Relaxed structures: LiScN2Cl2

In LiScN2Cl2, every Cl atom was replaced by F, Br or I. Each began in the structure of LiScN2Cl2, and the atoms and the lattice relaxed within its symmetry.

LiScN2Br2 (P21/c), held on the lattice of LiScN2Cl2, relaxed in PBEsol (Quantum ESPRESSO):
{"group": "P2_1/c", "cell": {"a": 5.175, "b": 6.421, "c": 7.062, "beta": 97.59}, "sites": [["Br", "4e", 0.1176, 0.6494, 0.8414], ["Li", "2d", 0.5, 0, 0.5], ["N", "4e", 0.3922, 0.0309, 0.0017], ["Sc", "2a", 0, 0, 0]]}
